Relaxed structures: HfZrPtS6

In HfZrPtS6, every Zr atom was replaced by Ti, V or Mo. Each began in the structure of HfZrPtS6, and the atoms and the lattice relaxed within its symmetry.

HfTiPtS6 (Cm), relaxed in rVV10:
{"group": "Cm", "cell": {"a": 13.185, "b": 3.578, "c": 8.215, "beta": 105.58}, "sites": [["Hf", "2a", 0.338, 0, 0.6818], ["Pt", "2a", 0.4984, 0.5, 0.991], ["S", "2a", 0.0338, 0.5, 0.8069], ["S", "2a", 0.1361, 0, 0.5235], ["S", "2a", 0.1838, 0, 0.1382], ["S", "2a", 0.3034, 0.5, 0.8749], ["S", "2a", 0.3567, 0.5, 0.461], ["S", "2a", 0.4786, 0, 0.1802], ["Ti", "2a", 0.1711, 0.5, 0.3425]]}

HfVPtS6 (Cm), spin-polarized, relaxed in rVV10:
{"group": "Cm", "cell": {"a": 13.083, "b": 3.525, "c": 8.181, "beta": 105.47}, "sites": [["Hf", "2a", 0.3383, 0, 0.678], ["Pt", "2a", 0.499, 0.5, 0.9908], ["S", "2a", 0.0349, 0.5, 0.8033], ["S", "2a", 0.1333, 0, 0.5199], ["S", "2a", 0.1831, 0, 0.1455], ["S", "2a", 0.3018, 0.5, 0.8737], ["S", "2a", 0.3564, 0.5, 0.4555], ["S", "2a", 0.482, 0, 0.1835], ["V", "2a", 0.1712, 0.5, 0.3499]]}

HfMoPtS6 (Cm), unstable to distortion according to a learned potential, relaxed in rVV10:
{"group": "Cm", "cell": {"a": 13.019, "b": 3.512, "c": 8.265, "beta": 104.63}, "sites": [["Hf", "2a", 0.3345, 0, 0.6704], ["Mo", "2a", 0.1752, 0.5, 0.3544], ["Pt", "2a", 0.498, 0.5, 0.9913], ["S", "2a", 0.0317, 0.5, 0.8042], ["S", "2a", 0.1292, 0, 0.5242], ["S", "2a", 0.1827, 0, 0.1431], ["S", "2a", 0.3023, 0.5, 0.871], ["S", "2a", 0.3654, 0.5, 0.4573], ["S", "2a", 0.481, 0, 0.184]]}

HfTiPtS6 (Cm), held on the lattice of HfZrPtS6, relaxed in r2SCAN+rVV10:
{"group": "Cm", "cell": {"a": 13.435, "b": 3.613, "c": 8.254, "beta": 106.17}, "sites": [["Hf", "2a", 0.3354, 0, 0.6788], ["Pt", "2a", 0.4996, 0.5, 0.994], ["S", "2a", 0.028, 0.5, 0.8143], ["S", "2a", 0.1403, 0, 0.5205], ["S", "2a", 0.1799, 0, 0.138], ["S", "2a", 0.3108, 0.5, 0.8746], ["S", "2a", 0.3526, 0.5, 0.4643], ["S", "2a", 0.483, 0, 0.1769], ["Ti", "2a", 0.1704, 0.5, 0.3386]]}

HfTiPtS6 (Cm), held on the lattice of HfZrPtS6, relaxed in rVV10:
{"group": "Cm", "cell": {"a": 13.384, "b": 3.659, "c": 8.272, "beta": 105.07}, "sites": [["Hf", "2a", 0.3357, 0, 0.6796], ["Pt", "2a", 0.4993, 0.5, 0.9932], ["S", "2a", 0.0295, 0.5, 0.8094], ["S", "2a", 0.1388, 0, 0.5224], ["S", "2a", 0.1816, 0, 0.1382], ["S", "2a", 0.3075, 0.5, 0.8745], ["S", "2a", 0.3541, 0.5, 0.4619], ["S", "2a", 0.482, 0, 0.1801], ["Ti", "2a", 0.1715, 0.5, 0.3408]]}
